Relaxed structures: Nb2Ir3Ru3

In Nb2Ir3Ru3, every Nb atom was replaced by Ti or W. Each began in the structure of Nb2Ir3Ru3, and the atoms and the lattice relaxed within its symmetry.

Nb2Ir3Ru3 (P-3m1), relaxed in r2SCAN (our DFT code):
{"group": "P-3m1", "cell": {"a": 5.53, "c": 8.863}, "sites": [["Ir", "6i", 0.1642, 0.3285, 0.8732], ["Nb", "2d", "1/3", "2/3", 0.1267], ["Nb", "2d", "1/3", "2/3", 0.6231], ["Ru", "6i", 0.1651, 0.3302, 0.377]]}

Nb2Ir3Ru3 (P-3m1), relaxed in PBEsol (our DFT code):
{"group": "P-3m1", "cell": {"a": 5.5, "c": 8.827}, "sites": [["Ir", "6i", 0.1641, 0.3281, 0.8729], ["Nb", "2d", "1/3", "2/3", 0.1255], ["Nb", "2d", "1/3", "2/3", 0.624], ["Ru", "6i", 0.1651, 0.3301, 0.3773]]}

Nb2Ir3Ru3 (P-3m1), relaxed in LDA (VASP):
{"group": "P-3m1", "cell": {"a": 5.488, "c": 8.802}, "sites": [["Ir", "6i", 0.1638, 0.3277, 0.8725], ["Nb", "2d", "1/3", "2/3", 0.1261], ["Nb", "2d", "1/3", "2/3", 0.6233], ["Ru", "6i", 0.1645, 0.329, 0.3777]]}

Nb2Ir3Ru3 (P-3m1), relaxed in MS1 (VASP):
{"group": "P-3m1", "cell": {"a": 5.5, "c": 8.834}, "sites": [["Ir", "6i", 0.1641, 0.3283, 0.8742], ["Nb", "2d", "1/3", "2/3", 0.1261], ["Nb", "2d", "1/3", "2/3", 0.6235], ["Ru", "6i", 0.1645, 0.329, 0.3759]]}

Nb2Ir3Ru3 (P-3m1), relaxed in HSE06 (our DFT code):
{"group": "P-3m1", "cell": {"a": 5.502, "c": 8.807}, "sites": [["Ir", "6i", 0.1654, 0.3309, 0.8744], ["Nb", "2d", "1/3", "2/3", 0.1326], ["Nb", "2d", "1/3", "2/3", 0.6187], ["Ru", "6i", 0.1649, 0.3298, 0.3756]]}

Nb2Ir3Ru3 (P-3m1), relaxed in HSE12s+SOC (our DFT code):
{"group": "P-3m1", "cell": {"a": 5.49, "c": 8.789}, "sites": [["Ir", "6i", 0.1656, 0.3313, 0.8746], ["Nb", "2d", "1/3", "2/3", 0.1344], ["Nb", "2d", "1/3", "2/3", 0.6174], ["Ru", "6i", 0.1646, 0.3292, 0.3753]]}

Ti2Ir3Ru3 (P-3m1), relaxed in PBEsol (our DFT code):
{"group": "P-3m1", "cell": {"a": 5.441, "c": 8.741}, "sites": [["Ir", "6i", 0.1642, 0.3285, 0.87], ["Ru", "6i", 0.1697, 0.3395, 0.3823], ["Ti", "2d", "1/3", "2/3", 0.1089], ["Ti", "2d", "1/3", "2/3", 0.6339]]}

Ti2Ir3Ru3 (P-3m1), relaxed in LDA (VASP):
{"group": "P-3m1", "cell": {"a": 5.416, "c": 8.689}, "sites": [["Ir", "6i", 0.1645, 0.3289, 0.8695], ["Ru", "6i", 0.1699, 0.3397, 0.3828], ["Ti", "2d", "1/3", "2/3", 0.1093], ["Ti", "2d", "1/3", "2/3", 0.6329]]}

Ti2Ir3Ru3 (P-3m1), relaxed in HSE06 (our DFT code):
{"group": "P-3m1", "cell": {"a": 5.441, "c": 8.763}, "sites": [["Ir", "6i", 0.1638, 0.3275, 0.8693], ["Ru", "6i", 0.1712, 0.3424, 0.3837], ["Ti", "2d", "1/3", "2/3", 0.1014], ["Ti", "2d", "1/3", "2/3", 0.6328]]}

Ti2Ir3Ru3 (P-3m1), relaxed in HSE12s+SOC (our DFT code):
{"group": "P-3m1", "cell": {"a": 5.43, "c": 8.737}, "sites": [["Ir", "6i", 0.1639, 0.3277, 0.8694], ["Ru", "6i", 0.171, 0.342, 0.3833], ["Ti", "2d", "1/3", "2/3", 0.1023], ["Ti", "2d", "1/3", "2/3", 0.6313]]}

W2Ir3Ru3 (P-3m1), relaxed in PBEsol (our DFT code):
{"group": "P-3m1", "cell": {"a": 5.458, "c": 8.718}, "sites": [["Ir", "6i", 0.1659, 0.3319, 0.8736], ["Ru", "6i", 0.1661, 0.3321, 0.376], ["W", "2d", "1/3", "2/3", 0.1313], ["W", "2d", "1/3", "2/3", 0.6199]]}

W2Ir3Ru3 (P-3m1), relaxed in LDA (VASP):
{"group": "P-3m1", "cell": {"a": 5.435, "c": 8.678}, "sites": [["Ir", "6i", 0.166, 0.332, 0.8732], ["Ru", "6i", 0.1661, 0.3322, 0.3765], ["W", "2d", "1/3", "2/3", 0.1322], ["W", "2d", "1/3", "2/3", 0.6191]]}

W2Ir3Ru3 (P-3m1), relaxed in MS1 (VASP):
{"group": "P-3m1", "cell": {"a": 5.451, "c": 8.717}, "sites": [["Ir", "6i", 0.1658, 0.3316, 0.8743], ["Ru", "6i", 0.1658, 0.3316, 0.3753], ["W", "2d", "1/3", "2/3", 0.1305], ["W", "2d", "1/3", "2/3", 0.6204]]}

W2Ir3Ru3 (P-3m1), relaxed in HSE06 (our DFT code):
{"group": "P-3m1", "cell": {"a": 5.452, "c": 8.707}, "sites": [["Ir", "6i", 0.1659, 0.3318, 0.8734], ["Ru", "6i", 0.1664, 0.3328, 0.3763], ["W", "2d", "1/3", "2/3", 0.133], ["W", "2d", "1/3", "2/3", 0.6188]]}

W2Ir3Ru3 (P-3m1), relaxed in HSE12s+SOC (our DFT code):
{"group": "P-3m1", "cell": {"a": 5.438, "c": 8.686}, "sites": [["Ir", "6i", 0.166, 0.3319, 0.8734], ["Ru", "6i", 0.1664, 0.3329, 0.3764], ["W", "2d", "1/3", "2/3", 0.1333], ["W", "2d", "1/3", "2/3", 0.6186]]}

W2Ir3Ru3 (P-3m1), held on the lattice of Nb2Ir3Ru3, relaxed in r2SCAN (our DFT code):
{"group": "P-3m1", "cell": {"a": 5.529, "c": 8.864}, "sites": [["Ir", "6i", 0.1659, 0.3319, 0.8736], ["Ru", "6i", 0.1664, 0.3327, 0.376], ["W", "2d", "1/3", "2/3", 0.1322], ["W", "2d", "1/3", "2/3", 0.6195]]}

W2Ir3Ru3 (P-3m1), held on the lattice of Nb2Ir3Ru3, relaxed in PBEsol (our DFT code):
{"group": "P-3m1", "cell": {"a": 5.5, "c": 8.827}, "sites": [["Ir", "6i", 0.1659, 0.3317, 0.8736], ["Ru", "6i", 0.1661, 0.3322, 0.376], ["W", "2d", "1/3", "2/3", 0.1315], ["W", "2d", "1/3", "2/3", 0.6198]]}

W2Ir3Ru3 (P-3m1), held on the lattice of Nb2Ir3Ru3, relaxed in LDA (VASP):
{"group": "P-3m1", "cell": {"a": 5.489, "c": 8.802}, "sites": [["Ir", "6i", 0.1659, 0.3318, 0.8731], ["Ru", "6i", 0.1662, 0.3324, 0.3764], ["W", "2d", "1/3", "2/3", 0.1326], ["W", "2d", "1/3", "2/3", 0.619]]}

W2Ir3Ru3 (P-3m1), held on the lattice of Nb2Ir3Ru3, relaxed in HSE06 (our DFT code):
{"group": "P-3m1", "cell": {"a": 5.502, "c": 8.808}, "sites": [["Ir", "6i", 0.1658, 0.3315, 0.8733], ["Ru", "6i", 0.1665, 0.3331, 0.3763], ["W", "2d", "1/3", "2/3", 0.1334], ["W", "2d", "1/3", "2/3", 0.6186]]}

W2Ir3Ru3 (P-3m1), held on the lattice of Nb2Ir3Ru3, relaxed in HSE12s+SOC (our DFT code):
{"group": "P-3m1", "cell": {"a": 5.49, "c": 8.789}, "sites": [["Ir", "6i", 0.1659, 0.3318, 0.8733], ["Ru", "6i", 0.1666, 0.3332, 0.3764], ["W", "2d", "1/3", "2/3", 0.1338], ["W", "2d", "1/3", "2/3", 0.6185]]}
